Relaxed structures: Zr12Fe6Al17Ni

A second Ni atom was put on Al sites at different distances from the first, in Ni-doped Zr2FeAl3. All runs used one cell of 36 atoms, in which the atoms and the lattice relaxed.

Zr12Fe6Al17Ni (C2), spin-polarized, not the ground state, relaxed in r2SCAN:
{"group": "C2", "cell": {"a": 15.784, "b": 9.034, "c": 9.967, "beta": 121.87}, "sites": [["Al", "2b", 0, 0.75, 0.5], ["Al", "4c", 0.0821, 0.8225, 0.9998], ["Al", "4c", 0.0821, 0.3437, 0.9997], ["Al", "4c", 0.0828, 0.0001, 0.4992], ["Al", "4c", 0.084, 0.5001, 0.5012], ["Al", "4c", 0.1643, 0.0829, 0.9998], ["Al", "4c", 0.1662, 0.2505, 0.4982], ["Al", "4c", 0.2493, 0.0002, 0.4982], ["Al", "4c", 0.2499, 0.3336, 0.9998], ["Fe", "4c", 0.0829, 0.915, 0.7505], ["Fe", "4c", 0.0835, 0.4234, 0.2494], ["Fe", "4c", 0.2485, 0.9144, 0.249], ["Ni", "2a", 0, 0.584, 0], ["Zr", "4c", 0.063, 0.0821, 0.1885], ["Zr", "4c", 0.0636, 0.2501, 0.6906], ["Zr", "4c", 0.1017, 0.746, 0.3047], ["Zr", "4c", 0.1043, 0.5844, 0.8104], ["Zr", "4c", 0.2303, 0.7498, 0.6911], ["Zr", "4c", 0.2309, 0.5841, 0.1905]]}

Zr12Fe6Al17Ni (C2), spin-polarized, not the ground state, relaxed in PBEsol (doubtful):
{"group": "C2", "cell": {"a": 15.589, "b": 8.946, "c": 9.771, "beta": 122.13}, "sites": [["Al", "2b", 0, 0.7509, 0.5], ["Al", "4c", 0.0807, 0.3519, 0.9999], ["Al", "4c", 0.0823, 0.9976, 0.5001], ["Al", "4c", 0.0836, 0.826, 0.0002], ["Al", "4c", 0.0846, 0.4985, 0.5003], ["Al", "4c", 0.1637, 0.0821, 0.9987], ["Al", "4c", 0.1681, 0.2505, 0.5042], ["Al", "4c", 0.2492, 0.498, 0.5], ["Al", "4c", 0.2496, 0.8358, 0.0003], ["Fe", "4c", 0.0823, 0.9137, 0.7501], ["Fe", "4c", 0.0851, 0.4089, 0.2548], ["Fe", "4c", 0.2482, 0.9177, 0.2487], ["Ni", "2a", 0, 0.591, 0], ["Zr", "4c", 0.0625, 0.2512, 0.695], ["Zr", "4c", 0.0641, 0.083, 0.1924], ["Zr", "4c", 0.0991, 0.7439, 0.2981], ["Zr", "4c", 0.1035, 0.5862, 0.8077], ["Zr", "4c", 0.2321, 0.5842, 0.1929], ["Zr", "4c", 0.234, 0.7497, 0.6955]]}

Zr6Fe3Al8Ni (C2), close pair, spin-polarized, not the ground state, relaxed in r2SCAN:
{"group": "C2", "cell": {"a": 15.641, "b": 9.053, "c": 9.92, "beta": 121.67}, "sites": [["Al", "2a", 0, 0.2672, 0], ["Al", "2b", 0, 0.4163, 0.5], ["Al", "4c", 0.0837, 0.0026, 0.0003], ["Al", "4c", 0.0839, 0.6659, 0.5023], ["Al", "4c", 0.0841, 0.1662, 0.501], ["Al", "4c", 0.1641, 0.7444, 0.0002], ["Al", "4c", 0.1659, 0.9172, 0.4977], ["Al", "4c", 0.2452, 0.4952, 0.0001], ["Al", "4c", 0.2496, 0.1668, 0.4988], ["Fe", "4c", 0.0805, 0.5805, 0.7506], ["Fe", "4c", 0.0823, 0.0897, 0.2482], ["Fe", "4c", 0.2476, 0.5808, 0.2504], ["Ni", "4c", 0.0837, 0.5014, 0.0001], ["Zr", "4c", 0.0618, 0.7453, 0.1853], ["Zr", "4c", 0.0638, 0.9157, 0.6916], ["Zr", "4c", 0.1002, 0.4202, 0.2999], ["Zr", "4c", 0.1027, 0.2498, 0.811], ["Zr", "4c", 0.2283, 0.2499, 0.1884], ["Zr", "4c", 0.2304, 0.4165, 0.6914]]}

Zr6Fe3Al8Ni (C2), close pair, spin-polarized, not the ground state, relaxed in PBEsol (doubtful):
{"group": "C2", "cell": {"a": 15.459, "b": 8.937, "c": 9.734, "beta": 121.94}, "sites": [["Al", "2a", 0, 0.2597, 0], ["Al", "2b", 0, 0.4197, 0.5], ["Al", "4c", 0.0811, 0.6664, 0.4953], ["Al", "4c", 0.0823, 0.0025, 0.9987], ["Al", "4c", 0.083, 0.167, 0.4963], ["Al", "4c", 0.1616, 0.7382, 0.0001], ["Al", "4c", 0.1661, 0.9199, 0.4979], ["Al", "4c", 0.2416, 0.4927, 0.0011], ["Al", "4c", 0.2493, 0.167, 0.5013], ["Fe", "4c", 0.0845, 0.0879, 0.2483], ["Fe", "4c", 0.087, 0.5857, 0.7466], ["Fe", "4c", 0.2451, 0.0874, 0.7453], ["Ni", "4c", 0.0814, 0.4967, 0.9996], ["Zr", "4c", 0.063, 0.7451, 0.1879], ["Zr", "4c", 0.0672, 0.9155, 0.6962], ["Zr", "4c", 0.097, 0.4228, 0.2896], ["Zr", "4c", 0.1021, 0.2498, 0.8077], ["Zr", "4c", 0.2297, 0.2487, 0.1928], ["Zr", "4c", 0.2308, 0.4169, 0.696]]}

Zr6Fe3Al8Ni (P-1), far pair, spin-polarized, not the ground state, relaxed in r2SCAN:
{"group": "P-1", "cell": {"a": 8.96, "b": 9.072, "c": 9.923, "alpha": 63.07, "beta": 63.22, "gamma": 60.43}, "sites": [["Al", "2i", 0.0691, 0.4197, 0.2511], ["Al", "2i", 0.085, 0.9117, 0.2503], ["Al", "2i", 0.094, 0.2523, 0.7499], ["Al", "2i", 0.2491, 0.0832, 0.2513], ["Al", "2i", 0.2498, 0.9171, 0.7503], ["Al", "2i", 0.4071, 0.5815, 0.7517], ["Al", "2i", 0.4134, 0.2559, 0.2477], ["Al", "2i", 0.4276, 0.7483, 0.2491], ["Fe", "1a", 0, 0, 0], ["Fe", "1h", 0.5, 0.5, 0.5], ["Fe", "2i", 0.1645, 0.172, 0.5001], ["Fe", "2i", 0.3227, 0.335, 0.9992], ["Ni", "2i", 0.2528, 0.4181, 0.7465], ["Zr", "2i", 0.014, 0.6865, 0.9447], ["Zr", "2i", 0.1451, 0.8143, 0.5602], ["Zr", "2i", 0.1879, 0.519, 0.4416], ["Zr", "2i", 0.3119, 0.6461, 0.0618], ["Zr", "2i", 0.353, 0.0186, 0.9402], ["Zr", "2i", 0.4802, 0.1455, 0.5598]]}

Zr6Fe3Al8Ni (P-1), far pair, spin-polarized, not the ground state, relaxed in PBEsol:
{"group": "P-1", "cell": {"a": 8.845, "b": 8.942, "c": 9.738, "alpha": 62.94, "beta": 63.12, "gamma": 60.37}, "sites": [["Al", "2i", 0.0791, 0.2543, 0.2546], ["Al", "2i", 0.0859, 0.9184, 0.7502], ["Al", "2i", 0.0898, 0.7502, 0.2507], ["Al", "2i", 0.2459, 0.089, 0.7513], ["Al", "2i", 0.2564, 0.4167, 0.2506], ["Al", "2i", 0.2709, 0.579, 0.7513], ["Al", "2i", 0.4128, 0.0855, 0.2494], ["Al", "2i", 0.4314, 0.2549, 0.7519], ["Fe", "1a", 0, 0, 0], ["Fe", "1h", 0.5, 0.5, 0.5], ["Fe", "2i", 0.1687, 0.1685, 0.501], ["Fe", "2i", 0.3226, 0.3352, 0.0054], ["Ni", "2i", 0.4086, 0.5845, 0.2472], ["Zr", "2i", 0.0174, 0.3555, 0.944], ["Zr", "2i", 0.1556, 0.4823, 0.5505], ["Zr", "2i", 0.1861, 0.8502, 0.4448], ["Zr", "2i", 0.3108, 0.986, 0.056], ["Zr", "2i", 0.3555, 0.6844, 0.9508], ["Zr", "2i", 0.4845, 0.8144, 0.5551]]}
